Relaxed structures: W3Se2Te4

In W3Se2Te4, one Se atom in 8 (site 2 of 2) was replaced by N, As or Sb. All runs used one cell of 36 atoms, in which the atoms and the lattice relaxed.

W3Se2Te4 (P3m1), relaxed in BEEF-vdW (VASP):
{"group": "P3m1", "cell": {"a": 3.483, "c": 22.298}, "sites": [["Se", "1b", "1/3", "2/3", 0.576], ["Se", "1b", "1/3", "2/3", 0.7227], ["Te", "1a", 0, 0, 0.2469], ["Te", "1a", 0, 0, 0.4133], ["Te", "1b", "1/3", "2/3", 0.0808], ["Te", "1b", "1/3", "2/3", 0.9144], ["W", "1a", 0, 0, 0.6494], ["W", "1a", 0, 0, 0.9976], ["W", "1b", "1/3", "2/3", 0.3301]]}

N substituting for Se (site 2 of 2) in W3Se2Te4 (P3m1), 1 in 8, spin-polarized, relaxed in r2SCAN+rVV10 (our DFT code):
{"group": "P3m1", "cell": {"a": 6.869, "c": 21.496}, "sites": [["N", "1a", 0, 0, 0.6034], ["Se", "1a", 0, 0, 0.7319], ["Se", "3d", 0.5014, 0.0029, 0.5708], ["Se", "3d", 0.5016, 0.0033, 0.7186], ["Te", "1a", 0, 0, 0.0821], ["Te", "1a", 0, 0, 0.9114], ["Te", "1b", "1/3", "2/3", 0.2463], ["Te", "1b", "1/3", "2/3", 0.4175], ["Te", "3d", 0.0002, 0.5001, 0.0822], ["Te", "3d", 0.3323, 0.1662, 0.4175], ["Te", "3d", 0.3337, 0.1668, 0.2461], ["Te", "3d", 0.5, 0, 0.9106], ["W", "1a", 0, 0, 0.3315], ["W", "1b", "1/3", "2/3", 0.6447], ["W", "1b", "1/3", "2/3", 0.9964], ["W", "3d", 0.3025, 0.1513, 0.6456], ["W", "3d", 0.3341, 0.1671, 0.9965], ["W", "3d", 0.5002, 0.0004, 0.3319]]}

N substituting for Se (site 2 of 2) in W3Se2Te4 (P3m1), 1 in 8, spin-polarized, relaxed in rVV10 (our DFT code):
{"group": "P3m1", "cell": {"a": 6.981, "c": 21.454}, "sites": [["N", "1a", 0, 0, 0.6045], ["Se", "1a", 0, 0, 0.735], ["Se", "3d", 0.5014, 0.0029, 0.5707], ["Se", "3d", 0.5018, 0.0035, 0.7213], ["Te", "1a", 0, 0, 0.0819], ["Te", "1a", 0, 0, 0.9083], ["Te", "1b", "1/3", "2/3", 0.2451], ["Te", "1b", "1/3", "2/3", 0.4193], ["Te", "3d", 0, 0.5, 0.9071], ["Te", "3d", 0.0003, 0.5002, 0.0822], ["Te", "3d", 0.3321, 0.1661, 0.4195], ["Te", "3d", 0.3337, 0.1668, 0.2447], ["W", "1a", 0, 0, 0.3318], ["W", "1b", "1/3", "2/3", 0.646], ["W", "1b", "1/3", "2/3", 0.9946], ["W", "3d", 0.3021, 0.1511, 0.6467], ["W", "3d", 0.3346, 0.1673, 0.9948], ["W", "3d", 0.5003, 0.0007, 0.3323]]}

N substituting for Se (site 2 of 2) in W3Se2Te4 (P3m1), 1 in 8, spin-polarized, relaxed in BEEF-vdW (VASP):
{"group": "P3m1", "cell": {"a": 6.932, "c": 22.271}, "sites": [["N", "1a", 0, 0, 0.6051], ["Se", "1a", 0, 0, 0.7305], ["Se", "3d", 0.5015, 0.0029, 0.573], ["Se", "3d", 0.5015, 0.003, 0.7174], ["Te", "1a", 0, 0, 0.0806], ["Te", "1a", 0, 0, 0.9138], ["Te", "1b", "1/3", "2/3", 0.2473], ["Te", "1b", "1/3", "2/3", 0.4144], ["Te", "3d", 0, 0.5, 0.9134], ["Te", "3d", 0.0001, 0.5001, 0.0807], ["Te", "3d", 0.3327, 0.1663, 0.4145], ["Te", "3d", 0.3335, 0.1668, 0.2471], ["W", "1a", 0, 0, 0.3306], ["W", "1b", "1/3", "2/3", 0.6451], ["W", "1b", "1/3", "2/3", 0.997], ["W", "3d", 0.3026, 0.1513, 0.6461], ["W", "3d", 0.3338, 0.1669, 0.9971], ["W", "3d", 0.5002, 0.0003, 0.3309]]}

As substituting for Se (site 2 of 2) in W3Se2Te4 (P3m1), 1 in 8, spin-polarized, relaxed in r2SCAN+rVV10 (our DFT code):
{"group": "P3m1", "cell": {"a": 6.919, "c": 21.322}, "sites": [["As", "1a", 0, 0, 0.5719], ["Se", "1a", 0, 0, 0.7224], ["Se", "3d", 0.0025, 0.5012, 0.722], ["Se", "3d", 0.5003, 0.0007, 0.5715], ["Te", "1a", 0, 0, 0.0827], ["Te", "1a", 0, 0, 0.9109], ["Te", "1b", "1/3", "2/3", 0.2479], ["Te", "1b", "1/3", "2/3", 0.4192], ["Te", "3d", 0, 0.5, 0.0827], ["Te", "3d", 0.3326, 0.1663, 0.4196], ["Te", "3d", 0.3333, 0.1667, 0.2476], ["Te", "3d", 0.5, 0, 0.9108], ["W", "1a", 0, 0, 0.3336], ["W", "1b", "1/3", "2/3", 0.646], ["W", "1b", "1/3", "2/3", 0.9968], ["W", "3d", 0.3324, 0.1662, 0.6465], ["W", "3d", 0.3334, 0.1667, 0.9968], ["W", "3d", 0.5004, 0.0008, 0.3336]]}

As substituting for Se (site 2 of 2) in W3Se2Te4 (P3m1), 1 in 8, spin-polarized, relaxed in rVV10 (our DFT code):
{"group": "P3m1", "cell": {"a": 7.027, "c": 21.339}, "sites": [["As", "1a", 0, 0, 0.5712], ["Se", "1a", 0, 0, 0.7257], ["Se", "3d", 0.0022, 0.5011, 0.7251], ["Se", "3d", 0.5004, 0.0008, 0.5719], ["Te", "1a", 0, 0, 0.0827], ["Te", "1a", 0, 0, 0.9079], ["Te", "1b", "1/3", "2/3", 0.2462], ["Te", "1b", "1/3", "2/3", 0.4204], ["Te", "3d", 0.0001, 0.5, 0.0827], ["Te", "3d", 0.3327, 0.1664, 0.4209], ["Te", "3d", 0.3332, 0.1666, 0.2459], ["Te", "3d", 0.5, 0, 0.9078], ["W", "1a", 0, 0, 0.3333], ["W", "1b", "1/3", "2/3", 0.648], ["W", "1b", "1/3", "2/3", 0.9953], ["W", "3d", 0.3312, 0.1656, 0.6484], ["W", "3d", 0.3335, 0.1668, 0.9953], ["W", "3d", 0.5005, 0.001, 0.3333]]}

As substituting for Se (site 2 of 2) in W3Se2Te4 (P3m1), 1 in 8, spin-polarized, relaxed in BEEF-vdW (VASP):
{"group": "P3m1", "cell": {"a": 6.974, "c": 22.057}, "sites": [["As", "1a", 0, 0, 0.5714], ["Se", "1a", 0, 0, 0.7208], ["Se", "3d", 0.002, 0.501, 0.7202], ["Se", "3d", 0.5004, 0.0008, 0.5726], ["Te", "1a", 0, 0, 0.0814], ["Te", "1a", 0, 0, 0.9132], ["Te", "1b", "1/3", "2/3", 0.2495], ["Te", "1b", "1/3", "2/3", 0.4173], ["Te", "3d", 0, 0.5, 0.0814], ["Te", "3d", 0.333, 0.1665, 0.4177], ["Te", "3d", 0.3332, 0.1666, 0.2493], ["Te", "3d", 0.5, 0, 0.9132], ["W", "1a", 0, 0, 0.3334], ["W", "1b", "1/3", "2/3", 0.646], ["W", "1b", "1/3", "2/3", 0.9973], ["W", "3d", 0.3308, 0.1654, 0.6464], ["W", "3d", 0.3334, 0.1667, 0.9973], ["W", "3d", 0.5003, 0.0007, 0.3334]]}

Sb substituting for Se (site 2 of 2) in W3Se2Te4 (P3m1), 1 in 8, relaxed in r2SCAN+rVV10 (our DFT code):
{"group": "P3m1", "cell": {"a": 6.929, "c": 21.475}, "sites": [["Sb", "1a", 0, 0, 0.5634], ["Se", "1a", 0, 0, 0.7225], ["Se", "3d", 0.0033, 0.5016, 0.725], ["Se", "3d", 0.5004, 0.0007, 0.5747], ["Te", "1a", 0, 0, 0.0822], ["Te", "1a", 0, 0, 0.9117], ["Te", "1b", "1/3", "2/3", 0.246], ["Te", "1b", "1/3", "2/3", 0.4168], ["Te", "3d", 0.3328, 0.1664, 0.2462], ["Te", "3d", 0.3343, 0.1671, 0.4167], ["Te", "3d", 0.5, 0, 0.0822], ["Te", "3d", 0.5, 0, 0.9117], ["W", "1a", 0, 0, 0.3318], ["W", "1b", "1/3", "2/3", 0.6493], ["W", "1b", "1/3", "2/3", 0.997], ["W", "3d", 0.0005, 0.5003, 0.3312], ["W", "3d", 0.3332, 0.1666, 0.997], ["W", "3d", 0.3387, 0.1693, 0.6499]]}

Sb substituting for Se (site 2 of 2) in W3Se2Te4 (P3m1), 1 in 8, relaxed in rVV10 (our DFT code):
{"group": "P3m1", "cell": {"a": 7.043, "c": 21.474}, "sites": [["Sb", "1a", 0, 0, 0.5638], ["Se", "1a", 0, 0, 0.7261], ["Se", "3d", 0.0033, 0.5017, 0.7284], ["Se", "3d", 0.5004, 0.0008, 0.5755], ["Te", "1a", 0, 0, 0.082], ["Te", "1a", 0, 0, 0.9083], ["Te", "1b", "1/3", "2/3", 0.2441], ["Te", "1b", "1/3", "2/3", 0.4181], ["Te", "3d", 0.3328, 0.1664, 0.2445], ["Te", "3d", 0.3344, 0.1672, 0.4178], ["Te", "3d", 0.5, 0, 0.0819], ["Te", "3d", 0.5001, 0.0001, 0.9085], ["W", "1a", 0, 0, 0.3315], ["W", "1b", "1/3", "2/3", 0.6513], ["W", "1b", "1/3", "2/3", 0.9952], ["W", "3d", 0.0008, 0.5004, 0.3309], ["W", "3d", 0.333, 0.1665, 0.9952], ["W", "3d", 0.3381, 0.1691, 0.6521]]}

Sb substituting for Se (site 2 of 2) in W3Se2Te4 (P3m1), 1 in 8, relaxed in BEEF-vdW (VASP):
{"group": "P3m1", "cell": {"a": 6.991, "c": 22.218}, "sites": [["Sb", "1a", 0, 0, 0.5652], ["Se", "1a", 0, 0, 0.7221], ["Se", "3d", 0.0028, 0.5014, 0.7243], ["Se", "3d", 0.5002, 0.0004, 0.5773], ["Te", "1a", 0, 0, 0.0805], ["Te", "1a", 0, 0, 0.9138], ["Te", "1b", "1/3", "2/3", 0.2468], ["Te", "1b", "1/3", "2/3", 0.4138], ["Te", "3d", 0.3329, 0.1664, 0.247], ["Te", "3d", 0.3342, 0.1671, 0.4137], ["Te", "3d", 0.5, 0, 0.0805], ["Te", "3d", 0.5, 0, 0.9138], ["W", "1a", 0, 0, 0.3306], ["W", "1b", "1/3", "2/3", 0.6504], ["W", "1b", "1/3", "2/3", 0.9972], ["W", "3d", 0.0004, 0.5002, 0.3302], ["W", "3d", 0.3332, 0.1666, 0.9972], ["W", "3d", 0.3372, 0.1686, 0.6508]]}
